Computed properties of Cd3Sn3S4Se2 (C2/m)

This crystal was modelled from Pb3Sn3S4Se2 (C2/m; itself made from PbSnS2 by substitution) by replacing Pb by Cd.

PBEsol: plane-wave DFT (VASP), gave the structure
HSE06: hybrid DFT (VASP), at the PBEsol geometry
PET-MAD-S 1.6: machine-learned potential, relaxed for itself

Computing times, on virtual CPUs of a shared Intel Xeon server
Method | k-points | One run
PBEsol (VASP) | 8×4×8 | 3.3 min on 8 CPUs
r2SCAN (VASP) | 8×4×8 | 2.5 min on 12 CPUs
mBEEF (VASP) | 8×4×8 | 6.8 min on 4 CPUs
Hartree-Fock (VASP) | 4×2×4 | 33 min on 16 CPUs
HSE06 (VASP) | 8×4×8 | 2 h on 16 CPUs
PET-MAD-S 1.6 | n/a | under 1 s on 1 CPU
One run is the wall time to compute the 12-atom cell from scratch, at fixed geometry with those k-points, plus any analysis of its bands, orbitals and charges, which differs between methods. HSE06 (VASP) takes its exact exchange from every second k-point along each axis. Semilocal runs correct the energies, forces and stresses of Hartree-Fock (VASP) for a coarse k-mesh, and a single run's time leaves them out.

The formation energy's elemental references include the S8 molecule.

data_Cd3Sn3S4Se2
_symmetry_space_group_name_H-M 'C2/m'
_symmetry_Int_Tables_number 12
_cell_length_a 17.38
_cell_length_b 4.027
_cell_length_c 7.961
_cell_angle_alpha 90
_cell_angle_beta 102.07
_cell_angle_gamma 90
loop_
_atom_site_label
_atom_site_fract_x
_atom_site_fract_y
_atom_site_fract_z
S1 0.4979 0 0.2566
S2 0.1698 0 0.0711
Se1 0.1613 0 0.5936
Sn1 0 0 0
Sn2 0.6624 0 0.3244
Cd1 0.3336 0 0.1572
Cd2 0 0 0.5

Cd has 4 S at 2.70 to 2.80 and 2 Se at 2.75 to 2.82 Å.

At 0 K, PET-MAD-S 1.6 finds no imaginary vibration in a supercell of 24 atoms.

Method | Band gap (eV) | Formation energy (eV/atom) | Volume per atom (Å³) | Bulk modulus (GPa)
PBEsol | 0.02 | −0.467 | 22.70 | n/a
HSE06 | 0.60 | n/a | n/a | n/a
PET-MAD-S 1.6 | n/a | −0.557 | 23.32 | 57

Hartree-Fock typically makes a semiconductor's gap 5.9 eV too wide. Hartree-Fock in the program VASP disagrees on the band gap, giving 5.16 eV.